CrInF5 (Immm)

CrInF5 was built from CrGaF5 (Immm; itself made from NiAlF5 by substitution) by replacing Ga by In.

How was it computed?
The geometry is from PBEsol (GPAW, 600 eV cutoff) under symmetry constraints. Single-point runs followed with LAK (VASP). Values from the machine-learned potential MACE-MPA-0 follow a separate relaxation.

Computing times, on virtual CPUs of a shared server
Method | k-points | One run
PBEsol (GPAW) | 11×11×11 | 3.2 min on 8 CPUs
LAK (VASP) | 11×11×11 | not given
MACE-MPA-0 | n/a | under 1 s on 1 CPU
One run is the wall time to compute the 7-atom cell from scratch, at fixed geometry with those k-points, plus any analysis of its bands, orbitals and charges, which differs between methods.

A machine-learned potential finds that this structure, once disturbed, distorts and gains at least 50 meV per atom. The density of states is a broadened average over interpolated bands, and can be 20% or more from the value at the Fermi level itself. The spins were started parallel, and another order may lie lower.

What does the calculation predict?
Band gap (eV): PBEsol gives 0.00, LAK gives 0.74
Spin moment per atom (μB): PBEsol gives 0.57, LAK gives 0.57
Volume per atom (Å³): PBEsol gives 15.06, MACE-MPA-0 gives 16.02
Density of states at E_F (states/eV per atom): PBEsol gives 0.16

It has no band gap in PBEsol, and the states at the Fermi level are mainly Cr d.

What is known of its stability?
At 0 K, MACE-MPA-0 finds it unstable, with imaginary vibration at the zone centre (down to 185i cm⁻¹).

Where are the atoms?
The crystal is orthorhombic (Immm). Its primitive cell in extended XYZ format, in Å:
7
Lattice="-2.0087 3.2792 4.0006 2.0087 -3.2792 4.0006 2.0087 3.2792 -4.0006" pbc="T T T"
F 0 2.073 4.001
F 2.009 1.206 0
F 0 0 1.912
F 0 0 6.09
F 0 3.279 0
Cr 0 0 0
In 0 0 4.001